Relaxed structures: Sc4As2PSe

In Sc4As2PSe, every As atom was replaced by Sb or Bi. Each began in the structure of Sc4As2PSe, and the atoms and the lattice relaxed within its symmetry.

Sc4As2PSe (P4/mmm), relaxed in MS-PBEl (VASP):
{"group": "P4/mmm", "cell": {"a": 5.462, "c": 5.463}, "sites": [["As", "2f", 0, 0.5, 0], ["P", "1b", 0, 0, 0.5], ["Sc", "1a", 0, 0, 0], ["Sc", "1c", 0.5, 0.5, 0], ["Sc", "2e", 0, 0.5, 0.5], ["Se", "1d", 0.5, 0.5, 0.5]]}

Sc4As2PSe (P4/mmm), relaxed in HISS (our DFT code):
{"group": "P4/mmm", "cell": {"a": 5.408, "c": 5.41}, "sites": [["As", "2f", 0, 0.5, 0], ["P", "1b", 0, 0, 0.5], ["Sc", "1a", 0, 0, 0], ["Sc", "1c", 0.5, 0.5, 0], ["Sc", "2e", 0, 0.5, 0.5], ["Se", "1d", 0.5, 0.5, 0.5]]}

Sc4Sb2PSe (P4/mmm), relaxed in PBEsol (our DFT code):
{"group": "P4/mmm", "cell": {"a": 5.582, "c": 5.587}, "sites": [["P", "1b", 0, 0, 0.5], ["Sb", "2f", 0, 0.5, 0], ["Sc", "1a", 0, 0, 0], ["Sc", "1c", 0.5, 0.5, 0], ["Sc", "2e", 0, 0.5, 0.5], ["Se", "1d", 0.5, 0.5, 0.5]]}

Sc4Sb2PSe (P4/mmm), relaxed in MS-PBEl (VASP):
{"group": "P4/mmm", "cell": {"a": 5.671, "c": 5.68}, "sites": [["P", "1b", 0, 0, 0.5], ["Sb", "2f", 0, 0.5, 0], ["Sc", "1a", 0, 0, 0], ["Sc", "1c", 0.5, 0.5, 0], ["Sc", "2e", 0, 0.5, 0.5], ["Se", "1d", 0.5, 0.5, 0.5]]}

Sc4Sb2PSe (P4/mmm), relaxed in HISS (our DFT code):
{"group": "P4/mmm", "cell": {"a": 5.634, "c": 5.64}, "sites": [["P", "1b", 0, 0, 0.5], ["Sb", "2f", 0, 0.5, 0], ["Sc", "1a", 0, 0, 0], ["Sc", "1c", 0.5, 0.5, 0], ["Sc", "2e", 0, 0.5, 0.5], ["Se", "1d", 0.5, 0.5, 0.5]]}

Sc4Sb2PSe (P4/mmm), relaxed in HSE06 (our DFT code):
{"group": "P4/mmm", "cell": {"a": 5.636, "c": 5.643}, "sites": [["P", "1b", 0, 0, 0.5], ["Sb", "2f", 0, 0.5, 0], ["Sc", "1a", 0, 0, 0], ["Sc", "1c", 0.5, 0.5, 0], ["Sc", "2e", 0, 0.5, 0.5], ["Se", "1d", 0.5, 0.5, 0.5]]}

Sc4Bi2PSe (P4/mmm), relaxed in PBEsol (our DFT code):
{"group": "P4/mmm", "cell": {"a": 5.66, "c": 5.663}, "sites": [["Bi", "2f", 0, 0.5, 0], ["P", "1b", 0, 0, 0.5], ["Sc", "1a", 0, 0, 0], ["Sc", "1c", 0.5, 0.5, 0], ["Sc", "2e", 0, 0.5, 0.5], ["Se", "1d", 0.5, 0.5, 0.5]]}

Sc4Bi2PSe (P4/mmm), relaxed in LDA (VASP):
{"group": "P4/mmm", "cell": {"a": 5.609, "c": 5.612}, "sites": [["Bi", "2f", 0, 0.5, 0], ["P", "1b", 0, 0, 0.5], ["Sc", "1a", 0, 0, 0], ["Sc", "1c", 0.5, 0.5, 0], ["Sc", "2e", 0, 0.5, 0.5], ["Se", "1d", 0.5, 0.5, 0.5]]}

Sc4Bi2PSe (P4/mmm), relaxed in MS-PBEl (VASP):
{"group": "P4/mmm", "cell": {"a": 5.746, "c": 5.753}, "sites": [["Bi", "2f", 0, 0.5, 0], ["P", "1b", 0, 0, 0.5], ["Sc", "1a", 0, 0, 0], ["Sc", "1c", 0.5, 0.5, 0], ["Sc", "2e", 0, 0.5, 0.5], ["Se", "1d", 0.5, 0.5, 0.5]]}

Sc4Bi2PSe (P4/mmm), relaxed in HISS (our DFT code):
{"group": "P4/mmm", "cell": {"a": 5.706, "c": 5.711}, "sites": [["Bi", "2f", 0, 0.5, 0], ["P", "1b", 0, 0, 0.5], ["Sc", "1a", 0, 0, 0], ["Sc", "1c", 0.5, 0.5, 0], ["Sc", "2e", 0, 0.5, 0.5], ["Se", "1d", 0.5, 0.5, 0.5]]}

Sc4Bi2PSe (P4/mmm), relaxed in HSE06 (our DFT code):
{"group": "P4/mmm", "cell": {"a": 5.71, "c": 5.715}, "sites": [["Bi", "2f", 0, 0.5, 0], ["P", "1b", 0, 0, 0.5], ["Sc", "1a", 0, 0, 0], ["Sc", "1c", 0.5, 0.5, 0], ["Sc", "2e", 0, 0.5, 0.5], ["Se", "1d", 0.5, 0.5, 0.5]]}

Sc4Sb2PSe (P4/mmm), held on the lattice of Sc4As2PSe, relaxed in r2SCAN (our DFT code):
{"group": "P4/mmm", "cell": {"a": 5.426, "c": 5.427}, "sites": [["P", "1b", 0, 0, 0.5], ["Sb", "2f", 0, 0.5, 0], ["Sc", "1a", 0, 0, 0], ["Sc", "1c", 0.5, 0.5, 0], ["Sc", "2e", 0, 0.5, 0.5], ["Se", "1d", 0.5, 0.5, 0.5]]}

Sc4Sb2PSe (P4/mmm), held on the lattice of Sc4As2PSe, relaxed in PBEsol (our DFT code):
{"group": "P4/mmm", "cell": {"a": 5.362, "c": 5.363}, "sites": [["P", "1b", 0, 0, 0.5], ["Sb", "2f", 0, 0.5, 0], ["Sc", "1a", 0, 0, 0], ["Sc", "1c", 0.5, 0.5, 0], ["Sc", "2e", 0, 0.5, 0.5], ["Se", "1d", 0.5, 0.5, 0.5]]}

Sc4Sb2PSe (P4/mmm), held on the lattice of Sc4As2PSe, relaxed in MS-PBEl (VASP):
{"group": "P4/mmm", "cell": {"a": 5.462, "c": 5.463}, "sites": [["P", "1b", 0, 0, 0.5], ["Sb", "2f", 0, 0.5, 0], ["Sc", "1a", 0, 0, 0], ["Sc", "1c", 0.5, 0.5, 0], ["Sc", "2e", 0, 0.5, 0.5], ["Se", "1d", 0.5, 0.5, 0.5]]}

Sc4Sb2PSe (P4/mmm), held on the lattice of Sc4As2PSe, relaxed in HISS (our DFT code):
{"group": "P4/mmm", "cell": {"a": 5.409, "c": 5.41}, "sites": [["P", "1b", 0, 0, 0.5], ["Sb", "2f", 0, 0.5, 0], ["Sc", "1a", 0, 0, 0], ["Sc", "1c", 0.5, 0.5, 0], ["Sc", "2e", 0, 0.5, 0.5], ["Se", "1d", 0.5, 0.5, 0.5]]}

Sc4Sb2PSe (P4/mmm), held on the lattice of Sc4As2PSe, relaxed in HSE06 (our DFT code):
{"group": "P4/mmm", "cell": {"a": 5.414, "c": 5.415}, "sites": [["P", "1b", 0, 0, 0.5], ["Sb", "2f", 0, 0.5, 0], ["Sc", "1a", 0, 0, 0], ["Sc", "1c", 0.5, 0.5, 0], ["Sc", "2e", 0, 0.5, 0.5], ["Se", "1d", 0.5, 0.5, 0.5]]}
